Relaxed structures: Ca2NiCu

Films of Ca2NiCu with (11-20) faces were cut to different thicknesses. Each has the bulk's composition, and bare surfaces. The in-plane lattice was held at the bulk's, and all atoms relaxed.

Ca2NiCu (R3m), relaxed in PBEsol (GPAW):
{"group": "R3m", "cell": {"a": 4.051, "c": 21.101}, "sites": [["Ca", "3a", 0, 0, 0.8272], ["Ca", "3a", 0, 0, 0.9988], ["Cu", "3a", 0, 0, 0.246], ["Ni", "3a", 0, 0, 0.5801]]}

Ca2NiCu (R3m), relaxed in WC (SIESTA):
{"group": "R3m", "cell": {"a": 4.032, "c": 21.022}, "sites": [["Ca", "3a", 0, 0, 0.1741], ["Ca", "3a", 0, 0, 0.9999], ["Cu", "3a", 0, 0, 0.7539], ["Ni", "3a", 0, 0, 0.4199]]}

The (11-20) surface of Ca2NiCu (R3m), 4.0 Å film, relaxed in r2SCAN (VASP):
8
Lattice="7.5668 0.0319 0 -2.2118 6.6841 0 0 0 15.021" pbc="T T F"
Cu 3.865 5.176 6.256
Ca 3.005 2.074 6.6
Ca 6.437 3.27 6.613
Ni 5.411 0.618 6.899
Ni 4.305 3.96 8.122
Ca 1.899 5.416 8.421
Ca 5.331 6.612 8.408
Cu 4.97 1.834 8.765

The (11-20) surface of Ca2NiCu (R3m), 4.0 Å film, relaxed in PBEsol (GPAW):
8
Lattice="7.4116 -0.0111 0 -2.2044 6.6615 0 0 0 15.021" pbc="T T F"
Cu 3.763 5.092 6.273
Ca 2.921 2.066 6.618
Ca 6.287 3.234 6.631
Ni 5.3 0.582 6.846
Ni 4.198 3.912 8.175
Ca 1.819 5.396 8.403
Ca 5.184 6.565 8.39
Cu 4.866 1.762 8.748

The (11-20) surface of Ca2NiCu (R3m), 4.0 Å film, relaxed in WC (SIESTA):
8
Lattice="7.3826 -0.0092 0 -2.1941 6.6306 0 0 0 15.021" pbc="T T F"
Cu 3.727 5.128 6.211
Ca 2.91 2.014 6.619
Ca 6.292 3.195 6.64
Ni 5.274 0.592 6.947
Ni 4.176 3.907 8.074
Ca 1.813 5.329 8.402
Ca 5.195 6.51 8.381
Cu 4.824 1.812 8.81

The (11-20) surface of Ca2NiCu (R3m), 6.1 Å film, relaxed in r2SCAN (VASP):
12
Lattice="7.5668 0.0319 0 -2.2118 6.6841 0 0 0 17.042" pbc="T T F"
Ni 5.436 0.581 6.53
Cu 3.905 5.034 6.491
Ca 2.987 2.157 6.578
Ca 6.394 3.348 6.585
Ca 7.498 0.039 8.521
Cu 5.05 1.644 8.521
Ni 4.309 3.945 8.521
Ca 1.852 5.547 8.521
Ni 5.436 0.581 10.512
Ca 2.987 2.157 10.464
Ca 6.394 3.348 10.457
Cu 3.905 5.034 10.551

The (11-20) surface of Ca2NiCu (R3m), 6.1 Å film, relaxed in PBEsol (GPAW):
12
Lattice="7.4116 -0.0111 0 -2.2044 6.6615 0 0 0 17.042" pbc="T T F"
Ni 5.328 0.555 6.527
Cu 3.792 4.978 6.477
Ca 2.902 2.118 6.596
Ca 6.254 3.301 6.604
Cu 4.942 1.612 8.521
Ni 4.19 3.901 8.521
Ca 1.786 5.516 8.521
Ca 5.138 6.648 8.521
Ca 2.902 2.118 10.446
Ca 6.254 3.301 10.438
Ni 5.328 0.555 10.514
Cu 3.792 4.978 10.565

The (11-20) surface of Ca2NiCu (R3m), 6.1 Å film, relaxed in WC (SIESTA):
12
Lattice="7.3826 -0.0092 0 -2.1941 6.6306 0 0 0 17.042" pbc="T T F"
Ni 5.315 0.561 6.545
Cu 3.768 4.959 6.476
Ca 2.873 2.084 6.617
Ca 6.256 3.295 6.625
Ca 7.338 0.001 8.521
Cu 4.922 1.614 8.521
Ni 4.17 3.887 8.521
Ca 1.753 5.485 8.521
Ca 2.873 2.084 10.425
Ca 6.256 3.295 10.417
Ni 5.315 0.561 10.497
Cu 3.768 4.959 10.566

The (11-20) surface of Ca2NiCu (R3m), 8.1 Å film, relaxed in r2SCAN (VASP):
16
Lattice="7.5668 0.0319 0 -2.2118 6.6841 0 0 0 19.0629" pbc="T T F"
Cu 3.897 5.079 6.47
Ni 5.418 0.617 6.634
Ca 2.97 2.141 6.592
Ca 6.434 3.328 6.607
Ni 4.325 3.883 8.404
Ca 7.531 0.037 8.48
Ca 1.817 5.533 8.484
Cu 5.042 1.657 8.631
Cu 3.937 4.999 10.432
Ca 2.923 2.191 10.579
Ca 6.426 3.379 10.583
Ni 5.43 0.541 10.659
Ni 4.312 3.959 12.429
Ca 1.864 5.483 12.471
Ca 5.328 6.67 12.456
Cu 5.003 1.737 12.593

The (11-20) surface of Ca2NiCu (R3m), 8.1 Å film, relaxed in PBEsol (GPAW):
16
Lattice="7.4116 -0.0111 0 -2.2044 6.6615 0 0 0 19.0629" pbc="T T F"
Cu 3.777 5.024 6.459
Ni 5.308 0.59 6.629
Ca 2.893 2.104 6.609
Ca 6.294 3.28 6.629
Ni 4.212 3.84 8.402
Ca 7.376 -0.009 8.481
Ca 1.749 5.499 8.488
Cu 4.933 1.619 8.635
Cu 3.83 4.95 10.428
Ca 2.852 2.168 10.574
Ca 6.274 3.322 10.582
Ni 5.314 0.509 10.661
Ni 4.206 3.92 12.434
Ca 5.192 6.611 12.434
Ca 1.791 5.435 12.454
Cu 4.879 1.693 12.604

The (11-20) surface of Ca2NiCu (R3m), 8.1 Å film, relaxed in WC (SIESTA):
16
Lattice="7.3826 -0.0092 0 -2.1941 6.6306 0 0 0 19.0629" pbc="T T F"
Cu 3.761 5.022 6.451
Ca 2.867 2.073 6.641
Ni 5.283 0.604 6.679
Ca 6.294 3.257 6.663
Ni 4.198 3.818 8.373
Ca 7.375 0.003 8.484
Ca 1.714 5.465 8.493
Cu 4.913 1.614 8.675
Cu 3.816 4.929 10.388
Ca 2.811 2.15 10.57
Ca 6.278 3.318 10.579
Ni 5.295 0.502 10.69
Ni 4.186 3.92 12.384
Ca 1.77 5.389 12.422
Ca 5.197 6.572 12.4
Cu 4.858 1.707 12.612
